Relaxed structures: Cs2PuCl6

In Cs2PuCl6, every Cs atom was replaced by K, Rb or Tl. Each began in the structure of Cs2PuCl6, and the atoms and the lattice relaxed within its symmetry.

Cs2PuCl6 (P-3m1), spin-polarized, relaxed in r2SCAN:
{"group": "P-3m1", "cell": {"a": 7.602, "c": 5.957}, "sites": [["Cl", "6i", 0.1686, 0.3371, 0.2301], ["Cs", "2d", "1/3", "2/3", 0.7327], ["Pu", "1a", 0, 0, 0]]}

K2PuCl6 (P-3m1), spin-polarized, unstable to distortion according to a learned potential, relaxed in HISS:
{"group": "P-3m1", "cell": {"a": 7.301, "c": 5.863}, "sites": [["Cl", "6i", 0.1707, 0.3415, 0.2395], ["K", "2d", "1/3", "2/3", 0.7603], ["Pu", "1a", 0, 0, 0]]}

K2PuCl6 (P-3m1), spin-polarized, unstable to distortion according to a learned potential, relaxed in HSE06:
{"group": "P-3m1", "cell": {"a": 7.337, "c": 5.947}, "sites": [["Cl", "6i", 0.1701, 0.3401, 0.2372], ["K", "2d", "1/3", "2/3", 0.7694], ["Pu", "1a", 0, 0, 0]]}

Rb2PuCl6 (P-3m1), spin-polarized, relaxed in HISS:
{"group": "P-3m1", "cell": {"a": 7.373, "c": 5.981}, "sites": [["Cl", "6i", 0.1686, 0.3372, 0.237], ["Pu", "1a", 0, 0, 0], ["Rb", "2d", "1/3", "2/3", 0.7442]]}

Rb2PuCl6 (P-3m1), spin-polarized, relaxed in HSE06:
{"group": "P-3m1", "cell": {"a": 7.415, "c": 6.054}, "sites": [["Cl", "6i", 0.1678, 0.3357, 0.235], ["Pu", "1a", 0, 0, 0], ["Rb", "2d", "1/3", "2/3", 0.7466]]}

Tl2PuCl6 (P-3m1), spin-polarized, unstable to distortion according to a learned potential, relaxed in r2SCAN:
{"group": "P-3m1", "cell": {"a": 7.414, "c": 5.644}, "sites": [["Cl", "6i", 0.174, 0.3481, 0.2367], ["Pu", "1a", 0, 0, 0], ["Tl", "2d", "1/3", "2/3", 0.7771]]}

Tl2PuCl6 (P-3m1), spin-polarized, unstable to distortion according to a learned potential, relaxed in HISS:
{"group": "P-3m1", "cell": {"a": 7.362, "c": 6.019}, "sites": [["Cl", "6i", 0.1695, 0.339, 0.2334], ["Pu", "1a", 0, 0, 0], ["Tl", "2d", "1/3", "2/3", 0.8145]]}

Tl2PuCl6 (P-3m1), spin-polarized, unstable to distortion according to a learned potential, relaxed in HSE06:
{"group": "P-3m1", "cell": {"a": 7.43, "c": 6.132}, "sites": [["Cl", "6i", 0.1682, 0.3363, 0.2302], ["Pu", "1a", 0, 0, 0], ["Tl", "2d", "1/3", "2/3", 0.8227]]}
